Relaxed structures: SrAuAs

Superlattices of SrAuAs and BaAuAs were built with (0001) interfaces. Each has n planes of Sr and then n of Ba, and n was varied. Indices refer to the conventional cell of the ordered crystal (P63/mmc). Each stands free: its atoms and lattice relaxed, so the two kinds of layer share one in-plane lattice. The two pure crystals are given unstrained, in the same structure.

SrAuAs (P63/mmc), relaxed in AM05 (VASP):
{"group": "P6_3/mmc", "cell": {"a": 4.453, "c": 8.471}, "sites": [["As", "2d", "1/3", "2/3", 0.75], ["Au", "2c", "1/3", "2/3", 0.25], ["Sr", "2a", 0, 0, 0]]}

SrAuAs (P63/mmc), relaxed in optPBE-vdW (VASP):
{"group": "P6_3/mmc", "cell": {"a": 4.558, "c": 8.527}, "sites": [["As", "2d", "1/3", "2/3", 0.75], ["Au", "2c", "1/3", "2/3", 0.25], ["Sr", "2a", 0, 0, 0]]}

BaSrAu2As2 (P-3m1), 1 + 1 superlattice, relaxed in PBEsol (GPAW):
{"group": "P-3m1", "cell": {"a": 4.503, "c": 8.712}, "sites": [["As", "2d", "1/3", "2/3", 0.258], ["Au", "2d", "1/3", "2/3", 0.7344], ["Ba", "1a", 0, 0, 0], ["Sr", "1b", 0, 0, 0.5]]}

BaSrAu2As2 (P-3m1), 1 + 1 superlattice, relaxed in AM05 (VASP):
{"group": "P-3m1", "cell": {"a": 4.49, "c": 8.738}, "sites": [["As", "2d", "1/3", "2/3", 0.2577], ["Au", "2d", "1/3", "2/3", 0.7356], ["Ba", "1a", 0, 0, 0], ["Sr", "1b", 0, 0, 0.5]]}

BaSrAu2As2 (P-3m1), 1 + 1 superlattice, relaxed in optPBE-vdW (VASP):
{"group": "P-3m1", "cell": {"a": 4.602, "c": 8.799}, "sites": [["As", "2d", "1/3", "2/3", 0.2572], ["Au", "2d", "1/3", "2/3", 0.7338], ["Ba", "1a", 0, 0, 0], ["Sr", "1b", 0, 0, 0.5]]}

BaSrAu2As2 (P-6m2), 2 + 2 superlattice, relaxed in PBEsol (GPAW):
{"group": "P-6m2", "cell": {"a": 4.502, "c": 17.442}, "sites": [["As", "1c", "1/3", "2/3", 0], ["As", "1d", "1/3", "2/3", 0.5], ["As", "2i", "2/3", "1/3", 0.2587], ["Au", "1e", "2/3", "1/3", 0], ["Au", "1f", "2/3", "1/3", 0.5], ["Au", "2h", "1/3", "2/3", 0.2636], ["Ba", "2g", 0, 0, 0.1303], ["Sr", "2g", 0, 0, 0.3798]]}

BaSrAu2As2 (P-6m2), 2 + 2 superlattice, relaxed in optPBE-vdW (VASP):
{"group": "P-6m2", "cell": {"a": 4.601, "c": 17.614}, "sites": [["As", "1c", "1/3", "2/3", 0], ["As", "1d", "1/3", "2/3", 0.5], ["As", "2i", "2/3", "1/3", 0.2581], ["Au", "1e", "2/3", "1/3", 0], ["Au", "1f", "2/3", "1/3", 0.5], ["Au", "2h", "1/3", "2/3", 0.2635], ["Ba", "2g", 0, 0, 0.1301], ["Sr", "2g", 0, 0, 0.3796]]}

BaAuAs (P63/mmc), relaxed in r2SCAN (VASP):
{"group": "P6_3/mmc", "cell": {"a": 4.571, "c": 9.126}, "sites": [["As", "2d", "1/3", "2/3", 0.75], ["Au", "2c", "1/3", "2/3", 0.25], ["Ba", "2a", 0, 0, 0]]}

BaAuAs (P63/mmc), relaxed in optPBE-vdW (VASP):
{"group": "P6_3/mmc", "cell": {"a": 4.645, "c": 9.096}, "sites": [["As", "2d", "1/3", "2/3", 0.75], ["Au", "2c", "1/3", "2/3", 0.25], ["Ba", "2a", 0, 0, 0]]}
